Crystal record: Ti2W3S4Se6 (P3m1)

Ti2W3S4Se6 was modelled from Hf2Sn3S4Se6 (P3m1; itself made from SnSe2 by substitution) by replacing Hf by Ti, then replacing Sn by W.

Method
Our DFT code relaxed the cell in rVV10, with our DFT code's soft PAW datasets, plane waves to 420 eV, Gaussian smearing of 0.1 eV. That geometry also served for the hybrid HSE06 (our DFT code).

Computing times, on virtual CPUs of a shared AMD EPYC server
Method | k-points | One run
rVV10 (our DFT code) | 10×10×1 | 48 s on 1 CPU
r2SCAN+rVV10 (our DFT code) | 10×10×1 | 50 s on 1 CPU
TASK (VASP) | 10×10×1 | not given
HSE06 (our DFT code) | 10×10×1 | 74 s on 8 CPUs
HSE03 (our DFT code) | 6×6×1 | 96 s on 2 CPUs
HSE06 (VASP) | 6×6×1 | not given
One run is the wall time to compute the 15-atom cell from scratch, at fixed geometry with those k-points, plus any analysis of its bands, orbitals and charges, which differs between methods.

A machine-learned potential finds that this structure, once disturbed, distorts and gains at least 90 meV per atom. The formation energy's elemental references include the S8 molecule. HSE06 tends to make a metal's bands too wide and its moments too large, so a GGA is often nearer to measurement. The density of states is a broadened average over interpolated bands, and can be 20% or more from the value at the Fermi level itself. The geometry comes from the rVV10 functional, which tends to make lattice constants too large, by up to about 3%.

Structure
The crystal is trigonal, P3m1 (No. 156), with a = 3.406 Å, c = 30.690 Å. Its sites are S 1c (2/3, 1/3, 0.3564), 1b (1/3, 2/3, 0.4504), 1c (2/3, 1/3, 0.7402), 1b (1/3, 2/3, 0.6487); Se 1c (2/3, 1/3, 0.1544), 1b (1/3, 2/3, 0.0554), 1b (1/3, 2/3, 0.2604), 1c (2/3, 1/3, 0.5450), 1c (2/3, 1/3, 0.9454), 1b (1/3, 2/3, 0.8437); W 1a (0, 0, 0.0004), 1a (0, 0, 0.6007), 1a (0, 0, 0.7881); Ti 1a (0, 0, 0.2077), 1a (0, 0, 0.4032).

Properties
Formation energy (eV/atom): rVV10 gives −0.704
Volume per atom (Å³): rVV10 gives 20.56
Bulk modulus (GPa): rVV10 gives 45
Density of states within 0.4 eV of E_F (states/eV per atom): rVV10 gives 0.45, HSE06 gives 0.31

It has no band gap in rVV10, and the states at the Fermi level are mainly W d, Ti d and Se p. It has none in HSE06 either.

Stability
At 0 K, rVV10 finds no imaginary vibration at the zone centre.